Trigonal Ti5Cr2Pd21 from first principles

The starting structure is that of TiPt3 (P-3m1), with the Ti on one of its sites replaced by Cr, and Pt replaced by Pd.

Method
VASP relaxed the atoms and the lattice in PBE, with PBE PAW potentials (Ti_pv, Cr_pv, Pd), a 520 eV cutoff, Gaussian smearing of 0.1 eV and 6×6×2 k-points along the computed cell's own vectors. The spins are collinear and spin–orbit coupling is left out, so no moment has an orbital part. An atom's moment is the part within a sphere round it, so the atoms' moments needn't add up to the cell's. In a test, such moments on V to Ni lay typically 0.2 to 0.4 μB from measured ordered moments. In a test, a search of spin orders like the one below ended with antiparallel spins for three in four known antiferromagnets, and with parallel ones for seven in eight ferromagnets.

Computing times, on virtual CPUs of a shared Intel Xeon server
Method | k-points | Work | Runs | Total CPU time
PBE (VASP) | 6×6×2 | 1 cell of 28 atoms, relaxed | 4 | 4.4 h
A total includes any relaxation, mostly from another method's geometry, and further runs for band edges, spin states, other properties or references, whose cells and meshes can differ.

The PBE formation energy is against the pure elements, each relaxed by the same method, and has no fitted corrections. In a test on known compounds, such values lay typically 0.05 eV per atom from measured enthalpies, and over 0.18 in one case of ten. It doesn't show whether the crystal is stable against other compounds.

Results
Net spin moment of the 28-atom cell: PBE gives 5.62 μB
Formation energy: PBE gives −0.496 eV/atom
Volume: PBE gives 15.07 Å³ per atom

In PBE the state given has parallel spins, and no gap or one of under 0.1 eV. Its spins started with sizes of 3 μB on Cr. The crystal was first relaxed from a start with parallel spins, and one other pattern of signs was then tried at that geometry. The first state is the one given. The other had antiparallel spins that cancel, and lay 117 meV per atom of Cr above it. An order that wasn't tried may lie lower. The relaxation kept the symmetry of the atoms and their starting spins. Any distortions of under 0.02 Å were then averaged out.

Structure
The crystal is trigonal, P-3m1 (No. 164), with a = 5.551 Å, c = 15.813 Å. These and the sites are of the conventional cell, and the computed one has 28 atoms.

Element | Site | Position | Spin moment in PBE (μB)
Ti | 2c | 0, 0, 0.2798 | −0.13
Ti | 2d | 2/3, 1/3, 0.4271 | −0.03
Ti | 1a | 0, 0, 0 | −0.23
Cr | 2d | 1/3, 2/3, 0.1407 | 3.12
Pd | 6i | 0.1667, 0.3334, 0.4288 | −0.01
Pd | 6i | 0.3325, 0.1663, 0.1435 | −0.03
Pd | 6i | 0.5003, 0.0007, 0.2870 | −0.01
Pd | 3e | 0, 1/2, 0 | −0.01